Monoclinic Ir2NiCu5 from first principles

This crystal was derived from Co2NiCu5 (C2/m; itself made from Cu by substitution) by replacing Co by Ir.

Method
Structure relaxed by PBEsol in the program VASP. Relaxed separately: the machine-learned potential PET-OMat-S.

Computing times, on virtual CPUs of a shared Intel Xeon server
Method | k-points | One run
PBEsol (VASP) | 10×10×10 | 2.7 min on 8 CPUs
PET-OMat-S | n/a | under 1 s on 1 CPU
One run is the wall time to compute the 8-atom cell from scratch, at fixed geometry with those k-points, plus any analysis of its bands, orbitals and charges, which differs between methods.

A machine-learned potential finds that this structure, once disturbed, distorts and gains at least 75 meV per atom. The properties listed below are for a state with no moment on Ni. The density of states is a broadened average over interpolated bands, and can be 20% or more from the value at the Fermi level itself.

Structure
The crystal is monoclinic (C2/m). Its primitive cell in POSCAR format:
Ir2NiCu5
1.0
2.6482 -4.3173 -0.0118
2.6482 4.3173 -0.0118
-2.6632 0 4.2934
Ir Ni Cu
2 1 5
Direct
0 0 0.5
0.5 0.5 0
0 0 0
0.5 0 0
0.5 0 0.5
0 0.5 0
0 0.5 0.5
0.5 0.5 0.5

Stability
At 0 K, PET-OMat-S finds it unstable against strain. In PBEsol it is unstable against its elements.

Properties
Property | PBEsol | PET-OMat-S
Formation energy (eV/atom) | 0.147 | 0.126
Volume per atom (Å³) | 12.24 | 12.67
Density of states at E_F (states/eV per atom) | 0.77 | n/a

It has no band gap in PBEsol, and the states at the Fermi level are mainly Ir d and Ni d.